Relaxed structures: Sr2NbSnO6

In Sr2NbSnO6, every Sr atom was replaced by Ca, Ba or Pb. Each began in the structure of Sr2NbSnO6, and the atoms and the lattice relaxed within its symmetry.

Sr2NbSnO6 (I4/m), unstable to distortion according to a learned potential, relaxed in r2SCAN (VASP):
{"group": "I4/m", "cell": {"a": 5.739, "c": 8.346}, "sites": [["Nb", "2a", 0, 0, 0], ["O", "4e", 0, 0, 0.2391], ["O", "8h", 0.1785, 0.6975, 0], ["Sn", "2b", 0, 0, 0.5], ["Sr", "4d", 0, 0.5, 0.25]]}

Ca2NbSnO6 (I4/m), unstable to distortion according to a learned potential, relaxed in PBEsol (VASP):
{"group": "I4/m", "cell": {"a": 5.609, "c": 8.157}, "sites": [["Ca", "4d", 0, 0.5, 0.25], ["Nb", "2a", 0, 0, 0], ["O", "4e", 0, 0, 0.2407], ["O", "8h", 0.162, 0.6793, 0], ["Sn", "2b", 0, 0, 0.5]]}

Ba2NbSnO6 (I4/m), unstable to distortion according to a learned potential, relaxed in PBEsol (VASP):
{"group": "I4/m", "cell": {"a": 5.885, "c": 8.445}, "sites": [["Ba", "4d", 0, 0.5, 0.25], ["Nb", "2a", 0, 0, 0], ["O", "4e", 0, 0, 0.236], ["O", "8h", 0.197, 0.7241, 0], ["Sn", "2b", 0, 0, 0.5]]}

Pb2NbSnO6 (I4/m), unstable to distortion according to a learned potential, relaxed in PBEsol (VASP):
{"group": "I4/m", "cell": {"a": 5.729, "c": 8.363}, "sites": [["Nb", "2a", 0, 0, 0], ["O", "4e", 0, 0, 0.2392], ["O", "8h", 0.1822, 0.7015, 0], ["Pb", "4d", 0, 0.5, 0.25], ["Sn", "2b", 0, 0, 0.5]]}

Ba2NbSnO6 (I4/m), held on the lattice of Sr2NbSnO6, relaxed in r2SCAN (VASP):
{"group": "I4/m", "cell": {"a": 5.74, "c": 8.349}, "sites": [["Ba", "4d", 0, 0.5, 0.25], ["Nb", "2a", 0, 0, 0], ["O", "4e", 0, 0, 0.2507], ["O", "8h", 0.246, 0.2514, 0], ["Sn", "2b", 0, 0, 0.5]]}

Ba2NbSnO6 (I4/m), held on the lattice of Sr2NbSnO6, relaxed in PBEsol (VASP):
{"group": "I4/m", "cell": {"a": 5.723, "c": 8.347}, "sites": [["Ba", "4d", 0, 0.5, 0.25], ["Nb", "2a", 0, 0, 0], ["O", "4e", 0, 0, 0.2478], ["O", "8h", 0.2433, 0.7484, 0], ["Sn", "2b", 0, 0, 0.5]]}
